Relaxed structures: Mg3Zn5O8

One point defect at a time was put into Mg3Zn5O8: O vacancy (site 3 of 8); O vacancy (site 4 of 8). The perfect cell has 32 atoms. Its lattice was held, and the atoms relaxed.

Mg3Zn5O8 (Pm), relaxed in r2SCAN (VASP):
{"group": "Pm", "cell": {"a": 5.582, "b": 3.226, "c": 10.683, "beta": 100.06}, "sites": [["Mg", "1a", 0.4998, 0, 0.5021], ["Mg", "1a", 0.7515, 0, 0.2491], ["Mg", "1b", 0.0003, 0.5, 0.5013], ["O", "1a", 0.1858, 0, 0.5602], ["O", "1a", 0.4427, 0, 0.3149], ["O", "1a", 0.6882, 0, 0.0629], ["O", "1a", 0.9369, 0, 0.8121], ["O", "1b", 0.189, 0.5, 0.0638], ["O", "1b", 0.4362, 0.5, 0.8113], ["O", "1b", 0.6865, 0.5, 0.5605], ["O", "1b", 0.9342, 0.5, 0.3139], ["Zn", "1a", 0.001, 0, 0], ["Zn", "1a", 0.2483, 0, 0.748], ["Zn", "1b", 0.25, 0.5, 0.2528], ["Zn", "1b", 0.5005, 0.5, 0.9989], ["Zn", "1b", 0.7491, 0.5, 0.7483]]}

Mg3Zn5O8 (Pm), relaxed in PBEsol (VASP):
{"group": "Pm", "cell": {"a": 5.581, "b": 3.234, "c": 10.68, "beta": 100.18}, "sites": [["Mg", "1a", 0.5002, 0, 0.5023], ["Mg", "1a", 0.7513, 0, 0.2487], ["Mg", "1b", 0.0014, 0.5, 0.502], ["O", "1a", 0.1866, 0, 0.5611], ["O", "1a", 0.441, 0, 0.3142], ["O", "1a", 0.6871, 0, 0.0618], ["O", "1a", 0.9374, 0, 0.8121], ["O", "1b", 0.188, 0.5, 0.0633], ["O", "1b", 0.4368, 0.5, 0.8114], ["O", "1b", 0.6871, 0.5, 0.561], ["O", "1b", 0.9345, 0.5, 0.3138], ["Zn", "1a", 0.0003, 0, 0.9999], ["Zn", "1a", 0.2494, 0, 0.7486], ["Zn", "1b", 0.2492, 0.5, 0.2524], ["Zn", "1b", 0.4998, 0.5, 0.9989], ["Zn", "1b", 0.7499, 0.5, 0.7487]]}

A neutral O vacancy (site 3 of 8) in Mg3Zn5O8 (Pm), 32-atom cell, relaxed in r2SCAN (VASP):
31
Lattice="-5.5821 3.2255 0.0015 -5.5821 -3.2255 0.0015 3.7185 0 10.5177" pbc="T T T"
Zn -11.156 0 0.014
O -4.648 -1.61 0.685
O -7.444 0 0.658
O -1.857 0 0.676
O -4.648 1.61 0.685
Mg -7.441 0 2.624
Mg -1.858 0 2.629
Zn -4.662 -1.609 2.663
Zn -4.662 1.609 2.663
O -6.538 -1.618 3.34
O -3.702 0 3.323
O -6.538 1.618 3.34
O -9.294 0 3.351
Mg -0.946 -1.632 5.308
Mg -3.73 0 5.289
Mg 1.871 0 5.316
Mg -0.946 1.632 5.308
O -2.799 -1.609 5.907
O -5.585 0 5.902
O -2.799 1.609 5.907
Zn 0 0 7.572
Zn -2.788 -1.608 7.906
Zn -5.573 0 7.902
Zn -2.788 1.608 7.906
O -4.67 -1.648 8.512
O -1.817 0 8.517
O -4.67 1.648 8.512
O -7.437 0 8.556
Zn 0.925 -1.599 10.482
Zn -1.851 0 10.49
Zn 0.925 1.599 10.482

A neutral O vacancy (site 3 of 8) in Mg3Zn5O8 (Pm), 32-atom cell, relaxed in PBEsol (VASP):
31
Lattice="-5.5813 3.2335 0.0071 -5.5813 -3.2335 0.0071 3.7075 0 10.507" pbc="T T T"
Zn 0.002 0 0.007
O -4.65 -1.616 0.685
O -7.443 0 0.654
O -1.862 0 0.664
O -4.65 1.616 0.685
Mg -7.438 0 2.629
Mg -1.856 0 2.625
Zn -4.663 -1.615 2.665
Zn -4.663 1.615 2.665
O -6.533 -1.623 3.346
O -3.709 0 3.315
O -6.533 1.623 3.346
O -9.299 0 3.355
Mg -0.941 -1.63 5.315
Mg -3.732 0 5.288
Mg 1.863 0 5.317
Mg -0.941 1.63 5.315
O -2.801 -1.612 5.909
O -5.586 0 5.913
O -2.801 1.612 5.909
Zn -0.009 0 7.596
Zn -2.8 -1.611 7.901
Zn -5.584 0 7.903
Zn -2.8 1.611 7.901
O -4.681 -1.65 8.509
O -1.83 0 8.512
O -4.681 1.65 8.509
O -7.451 0 8.553
Zn 0.913 -1.605 10.473
Zn -1.86 0 10.486
Zn 0.913 1.605 10.473

A neutral O vacancy (site 4 of 8) in Mg3Zn5O8 (Pm), 32-atom cell, relaxed in r2SCAN (VASP):
31
Lattice="-5.5821 3.2255 0.0015 -5.5821 -3.2255 0.0015 3.7185 0 10.5177" pbc="T T T"
O -4.671 -1.648 0.621
O -1.822 0 0.625
O -4.671 1.648 0.621
O -7.441 0 0.675
Zn -4.662 -1.622 2.623
Mg -7.43 0 2.633
Mg -1.839 0 2.606
Zn -4.662 1.622 2.623
O -6.529 -1.613 3.313
O -9.281 0 3.316
O -3.701 0 3.32
O -6.529 1.613 3.313
Mg -0.928 -1.614 5.29
Mg -3.728 0 5.332
Mg 1.859 0 5.289
Mg -0.928 1.614 5.29
O -2.784 -1.626 5.95
O -0.001 0 5.896
O -2.784 1.626 5.95
O -5.602 0 5.957
Zn -2.733 -1.72 7.938
Zn -5.729 0 7.948
Zn -0.002 0 7.871
Zn -2.733 1.72 7.938
O -4.65 -1.597 8.526
O -1.878 0 8.526
O -4.65 1.597 8.526
Zn -7.45 0 10.267
Zn -4.651 -1.609 10.508
Zn -1.866 0 10.51
Zn -4.651 1.609 10.508

A neutral O vacancy (site 4 of 8) in Mg3Zn5O8 (Pm), 32-atom cell, relaxed in PBEsol (VASP):
31
Lattice="-5.5813 3.2335 0.0071 -5.5813 -3.2335 0.0071 3.7075 0 10.507" pbc="T T T"
O -4.672 -1.653 0.625
O -1.82 0 0.604
O -4.672 1.653 0.625
O -7.444 0 0.666
Zn -4.665 -1.624 2.63
Mg -7.433 0 2.629
Mg -1.84 0 2.592
Zn -4.665 1.624 2.63
O -6.53 -1.617 3.313
O -9.289 0 3.319
O -3.707 0 3.318
O -6.53 1.617 3.313
Mg -0.933 -1.618 5.291
Mg -3.732 0 5.34
Mg 1.852 0 5.29
Mg -0.933 1.618 5.291
O -0.01 0 5.898
O -2.79 -1.631 5.959
O -5.608 0 5.968
O -2.79 1.631 5.959
Zn -2.737 -1.723 7.944
Zn -0.009 0 7.87
Zn -2.737 1.723 7.944
Zn -5.732 0 7.954
O -4.657 -1.603 8.522
O -1.884 0 8.526
O -4.657 1.603 8.522
Zn -7.455 0 10.255
Zn -4.663 -1.614 10.502
Zn -1.874 0 10.51
Zn -4.663 1.614 10.502
